Relaxed structures: TiTaSiGe

In TiTaSiGe, every Ta atom was replaced by Hf or W. Each began in the structure of TiTaSiGe, and the atoms and the lattice relaxed within its symmetry.

TiTaSiGe (Pmm2), relaxed in PBEsol (Quantum ESPRESSO):
{"group": "Pmm2", "cell": {"a": 3.524, "b": 7.591, "c": 4.622}, "sites": [["Ge", "1a", 0, 0, 0.4417], ["Ge", "1d", 0.5, 0.5, 0.9378], ["Si", "1b", 0, 0.5, 0.3791], ["Si", "1c", 0.5, 0, 0.9214], ["Ta", "2h", 0.5, 0.2629, 0.48], ["Ti", "2g", 0, 0.2378, 0.977]]}

TiHfSiGe (Pmm2), unstable to distortion according to a learned potential, relaxed in PBEsol (Quantum ESPRESSO):
{"group": "Pmm2", "cell": {"a": 3.754, "b": 7.624, "c": 4.553}, "sites": [["Ge", "1a", 0, 0, 0.4496], ["Ge", "1d", 0.5, 0.5, 0.9488], ["Hf", "2h", 0.5, 0.2532, 0.4498], ["Si", "1b", 0, 0.5, 0.4468], ["Si", "1c", 0.5, 0, 0.9493], ["Ti", "2g", 0, 0.2453, 0.95]]}

TiWSiGe (Pmm2), relaxed in PBEsol (Quantum ESPRESSO):
{"group": "Pmm2", "cell": {"a": 3.057, "b": 8.066, "c": 4.822}, "sites": [["Ge", "1a", 0, 0, 0.3748], ["Ge", "1d", 0.5, 0.5, 0.8834], ["Si", "1b", 0, 0.5, 0.3759], ["Si", "1c", 0.5, 0, 0.8574], ["Ti", "2g", 0, 0.247, 0.0255], ["W", "2h", 0.5, 0.2533, 0.5257]]}

TiHfSiGe (Pmm2), held on the lattice of TiTaSiGe, relaxed in PBEsol (Quantum ESPRESSO):
{"group": "Pmm2", "cell": {"a": 3.525, "b": 7.591, "c": 4.623}, "sites": [["Ge", "1a", 0, 0, 0.4679], ["Ge", "1d", 0.5, 0.5, 0.9337], ["Hf", "2h", 0.5, 0.2582, 0.4717], ["Si", "1b", 0, 0.5, 0.3488], ["Si", "1c", 0.5, 0, 0.9562], ["Ti", "2g", 0, 0.2352, 0.972]]}
